Crystal record: Ni2Cu3Al3 (P-62m)

The starting structure is a calculated one from the Alexandria database (agm003262156).

Our DFT code relaxed the cell in r2SCAN, with our DFT code's soft PAW datasets, plane waves to 500 eV, Gaussian smearing of 0.1 eV. A copy was also relaxed with PBEsol (our DFT code).

Computing times, on virtual CPUs of a shared AMD EPYC server
Method | k-points | One run
r2SCAN (our DFT code) | 7×7×15 | 66 s on 1 CPU
PBEsol (our DFT code) | 7×7×15 | 42 s on 1 CPU
revTPSS (VASP) | 7×7×15 | not given
SCAN+rVV10 (VASP) | 7×7×15 | not given
HSE12s (our DFT code) | 6×6×12 | 72 s on 6 CPUs
HSE06 (our DFT code) | 6×6×12 | 65 s on 6 CPUs
One run is the wall time to compute the 8-atom cell from scratch, at fixed geometry with those k-points, plus any analysis of its bands, orbitals and charges, which differs between methods.

The properties listed below are for a state with no moment on Ni. The resistivity is only the part that phonons cause in a perfect, ordered crystal, by the Boltzmann equation with harmonic phonons and no thermal expansion. In tests, half of 74 compounds measured 1.1 to 2 times r2SCAN's value, or 1.2 to 2.1 times PBEsol's, in part from their defects. A quarter measured more, carbides often several times as much, and a few about a third less than was computed. The mean over directions is the inverse of the mean conductivity, and is near a polycrystal's value.

data_Ni2Cu3Al3
_symmetry_space_group_name_H-M 'P-62m'
_symmetry_Int_Tables_number 189
_cell_length_a 6.517
_cell_length_b 6.517
_cell_length_c 2.677
_cell_angle_alpha 90
_cell_angle_beta 90
_cell_angle_gamma 120
loop_
_atom_site_label
_atom_site_fract_x
_atom_site_fract_y
_atom_site_fract_z
Al1 0 0.4002 0.5
Ni1 0.3333 0.6667 0
Cu1 0 0.7723 0

At 0 K, r2SCAN finds no imaginary vibration in a supercell of 160 atoms.

Property | Method and value
Formation energy (eV/atom) | r2SCAN gives −0.356, PBEsol gives −0.358
Volume per atom (Å³) | r2SCAN gives 12.31, PBEsol gives 12.25
Resistivity from phonons at 300 K (mean over directions), in μΩ cm | r2SCAN gives 7.9, PBEsol gives 7.7
Bulk modulus (GPa) | PBEsol gives 152

It has no band gap in r2SCAN. It has none in HSE12s or HSE06 either. The force field EAM disagrees on the volume per atom, giving 13.98 Å³.